Computed properties of Cu3NCl3 (Pm-3m)

Cu3NCl3 was derived from Mg3NCl3 (Pm-3m; itself made from Mg3NF3 by substitution) by replacing Mg by Cu.

How was it computed?
Structure relaxed by PBEsol in the program GPAW. Relaxed separately: LDA+U (VASP; U = 4 eV on Cu d, U = 5 eV on Zn d) and the machine-learned potential MACE-MPA-0.

Computing times, on virtual CPUs of a shared server
Method | k-points | One run
PBEsol (GPAW) | 7×7×7 | 78 s on 2 CPUs
LDA+U (VASP) | 7×7×7 | not given
MACE-MPA-0 | n/a | under 1 s on 1 CPU
One run is the wall time to compute the 7-atom cell from scratch, at fixed geometry with those k-points, plus any analysis of its bands, orbitals and charges, which differs between methods.

A machine-learned potential finds that this structure, once disturbed, distorts and gains at least 241 meV per atom. The density of states is a broadened average over interpolated bands, and can be 20% or more from the value at the Fermi level itself.

What does the calculation predict?
Method | Formation energy (eV/atom) | Volume per atom (Å³) | Bulk modulus (GPa) | Density of states at E_F (states/eV per atom)
PBEsol | 0.127 | 14.34 | n/a | 0.54
LDA+U | n/a | 13.60 | n/a | 0.49
MACE-MPA-0 | 0.077 | 15.17 | 76 | n/a

It has no band gap in PBEsol.

What is known of its stability?
At 0 K, MACE-MPA-0 finds it unstable, with imaginary vibration at the zone centre (down to 206i cm⁻¹). In PBEsol it is unstable against its elements.

Where are the atoms?
The crystal is cubic (Pm-3m). Its primitive cell in POSCAR format:
Cu3NCl3
1.0
4.6477 0 0
0 4.6477 0
0 0 4.6477
N Cu Cl
1 3 3
Direct
0.5 0.5 0.5
0.5 0 0.5
0.5 0.5 0
0 0.5 0.5
0 0.5 0
0 0 0.5
0.5 0 0